Crystal record: Na8SnGeO6 (P1)

Na8SnGeO6 was modelled from Na4SnO3 (Cc) by replacing 50% of the Sn by Ge in an ordered pattern.

Method
We optimised the atoms and lattice with plane-wave PBEsol in VASP. We then ran the hybrid PBE0@PBE (GPAW) on the result. For comparison we relaxed it with the machine-learned potential SevenNet-0.

Computing times, on virtual CPUs of a shared server
Method | k-points | One run
PBEsol (VASP) | 5×5×4 | not given
r2SCAN (VASP) | 5×5×4 | not given
PBE0@PBE (GPAW) | 3×3×3 | 13 min on 8 CPUs
SevenNet-0 | n/a | under 1 s on 1 CPU
One run is the wall time to compute the 16-atom cell from scratch, at fixed geometry with those k-points, plus any analysis of its bands, orbitals and charges, which differs between methods.

The PBE0@PBE k-mesh misses a band edge, which was reached by a step of 0.22 eV along the PBEsol bands.

Properties
Band gap (eV): PBEsol gives 1.78, PBE0@PBE gives 3.35
Formation energy (eV/atom): PBEsol gives −1.459, SevenNet-0 gives −1.450
Volume per atom (Å³): PBEsol gives 15.98, SevenNet-0 gives 16.50
Bulk modulus (GPa): SevenNet-0 gives 31

In PBEsol the gap is indirect; the valence edge is mainly O p; the conduction edge is mainly O p and Na s. Local-orbital PBE in the program CP2K has no result, as its relaxation didn't settle in 14 steps.

Stability
At 0 K, SevenNet-0 finds no imaginary vibration in a supercell of 32 atoms.

Structure
The crystal is triclinic, P1 (No. 1), with a = 5.733 Å, b = 5.798 Å, c = 8.657 Å, α = 83.2°, β = 71.0°, γ = 70.1°. Its sites are O (0.633, 0.044, 0.315), (0.950, 0.530, 0.676), (0.698, 0.480, 0.144), (0.822, 0.988, 0.869), (0.147, 0.053, 0.144), (0.301, 0.537, 0.877); Na (0.560, 0.735, 0.928), (0.953, 0.776, 0.092), (0.683, 0.301, 0.705), (0.398, 0.805, 0.290), (0.742, 0.755, 0.500), (0.237, 0.261, 0.480), (0.038, 0.276, 0.915), (0.475, 0.246, 0.071); Ge (0.837, 0.245, 0.282); Sn (0.137, 0.753, 0.712).